Relaxed structures: Mo4S3Se3Te2

Biaxial strain was applied to Mo4S3Se3Te2 in the (001) plane. Positive strain is tensile. Indices refer to the conventional cell of the ordered crystal (Pm). The atoms and the rest of the lattice relaxed, so that the only stress is the imposed one.

Mo4S3Se3Te2 (Pm), -1% biaxial strain in the (001) plane, relaxed in PBE+D3(BJ) (VASP):
{"group": "Pm", "cell": {"a": 5.611, "b": 3.249, "c": 12.822, "beta": 90.65}, "sites": [["Mo", "1a", 0.3332, 0, 0.2545], ["Mo", "1a", 0.6637, 0, 0.7593], ["Mo", "1b", 0.1587, 0.5, 0.7599], ["Mo", "1b", 0.8452, 0.5, 0.2548], ["S", "1a", 0.3309, 0, 0.8764], ["S", "1b", 0.176, 0.5, 0.3732], ["S", "1b", 0.8305, 0.5, 0.8782], ["Se", "1a", 0.6761, 0, 0.3845], ["Se", "1b", 0.1698, 0.5, 0.1202], ["Se", "1b", 0.8247, 0.5, 0.6263], ["Te", "1a", 0.3232, 0, 0.6079], ["Te", "1a", 0.6679, 0, 0.1049]]}

Mo4S3Se3Te2 (Pm), -2% biaxial strain in the (001) plane, relaxed in PBE+D3(BJ) (VASP):
{"group": "Pm", "cell": {"a": 5.554, "b": 3.217, "c": 12.878, "beta": 90.65}, "sites": [["Mo", "1a", 0.3342, 0, 0.2545], ["Mo", "1a", 0.663, 0, 0.7594], ["Mo", "1b", 0.1588, 0.5, 0.7599], ["Mo", "1b", 0.8447, 0.5, 0.2547], ["S", "1a", 0.3305, 0, 0.8769], ["S", "1b", 0.1763, 0.5, 0.3734], ["S", "1b", 0.8304, 0.5, 0.8785], ["Se", "1a", 0.6766, 0, 0.385], ["Se", "1b", 0.17, 0.5, 0.1199], ["Se", "1b", 0.8244, 0.5, 0.6261], ["Te", "1a", 0.3228, 0, 0.6074], ["Te", "1a", 0.6682, 0, 0.1042]]}

Mo4S3Se3Te2 (Pm), -3% biaxial strain in the (001) plane, relaxed in PBE+D3(BJ) (VASP):
{"group": "Pm", "cell": {"a": 5.498, "b": 3.184, "c": 12.935, "beta": 90.66}, "sites": [["Mo", "1a", 0.3352, 0, 0.2545], ["Mo", "1a", 0.6623, 0, 0.7594], ["Mo", "1b", 0.159, 0.5, 0.76], ["Mo", "1b", 0.8443, 0.5, 0.2547], ["S", "1a", 0.3301, 0, 0.8775], ["S", "1b", 0.1766, 0.5, 0.3736], ["S", "1b", 0.8304, 0.5, 0.8788], ["Se", "1a", 0.6772, 0, 0.3856], ["Se", "1b", 0.1701, 0.5, 0.1197], ["Se", "1b", 0.824, 0.5, 0.6259], ["Te", "1a", 0.3224, 0, 0.6068], ["Te", "1a", 0.6685, 0, 0.1035]]}

Mo4S3Se3Te2 (Pm), -3% biaxial strain in the (001) plane, other dimensions held, relaxed in PBE+D3(BJ) (VASP):
{"group": "Pm", "cell": {"a": 5.498, "b": 3.184, "c": 12.767, "beta": 90.63}, "sites": [["Mo", "1a", 0.3346, 0, 0.2546], ["Mo", "1a", 0.6627, 0, 0.7595], ["Mo", "1b", 0.1593, 0.5, 0.7601], ["Mo", "1b", 0.8441, 0.5, 0.2548], ["S", "1a", 0.3303, 0, 0.879], ["S", "1b", 0.1759, 0.5, 0.375], ["S", "1b", 0.8306, 0.5, 0.8802], ["Se", "1a", 0.6769, 0, 0.3871], ["Se", "1b", 0.17, 0.5, 0.118], ["Se", "1b", 0.8246, 0.5, 0.6243], ["Te", "1a", 0.3227, 0, 0.6053], ["Te", "1a", 0.6683, 0, 0.1021]]}
